Monoclinic Ca5ZnO6 from first principles

The starting structure is a calculated one from the Alexandria database (agm003675345).

How was it computed?
Our DFT code relaxed the cell in HSE06, with our DFT code's soft PAW datasets, plane waves to 420 eV, Gaussian smearing of 0.02 eV. That geometry also served for PBEsol+U (VASP; U = 5 eV on Zn d). A copy was also relaxed with r2SCAN (our DFT code).

Computing times, on virtual CPUs of a shared AMD EPYC server
Method | k-points | One run
HSE06 (our DFT code) | 6×6×5 | 50 s on 4 CPUs
r2SCAN (our DFT code) | 6×6×5 | 73 s on 1 CPU
PBEsol+U (VASP) | 6×6×5 | not given
r2SCAN+D3(BJ) (our DFT code) | 6×6×5 | 36 s on 1 CPU
HISS (our DFT code) | 3×3×3 | 54 s on 1 CPU
One run is the wall time to compute the 12-atom cell from scratch, at fixed geometry with those k-points, plus any analysis of its bands, orbitals and charges, which differs between methods.

Where are the atoms?
The crystal is monoclinic (C2/m). Its primitive cell in POSCAR format:
Ca5ZnO6
1.0
2.8861 -5.0086 0.0006
2.8861 5.0086 0.0006
-1.9091 0 5.4357
O Ca Zn
6 5 1
Direct
0.2591 0.2591 0.7414
0.7409 0.7409 0.2586
0.9063 0.5825 0.7466
0.0937 0.4175 0.2534
0.4175 0.0937 0.2534
0.5825 0.9063 0.7466
0 0 0
0.6637 0.3363 0
0.3363 0.6637 0
0.8328 0.1672 0.5
0.1672 0.8328 0.5
0.5 0.5 0.5

Ca has 6 O at 2.34 to 2.44 Å; Zn has 6 O at 2.27 to 2.30 Å.

What does the calculation predict?
Property | HSE06 | r2SCAN | PBEsol+U
Band gap (eV) | 5.13 | 4.18 | 3.44
Formation energy (eV/atom) | −2.696 | −2.897 | n/a
Volume per atom (Å³) | 13.10 | 13.07 | n/a
Harmonic-mean electron mass (m_e) | n/a | 0.422 | 0.388
Harmonic-mean hole mass (m_e) | n/a | n/a | 0.92

In HSE06 the gap is direct.

What is known of its stability?
At 0 K, PBEsol in our DFT code finds no imaginary vibration at the zone centre.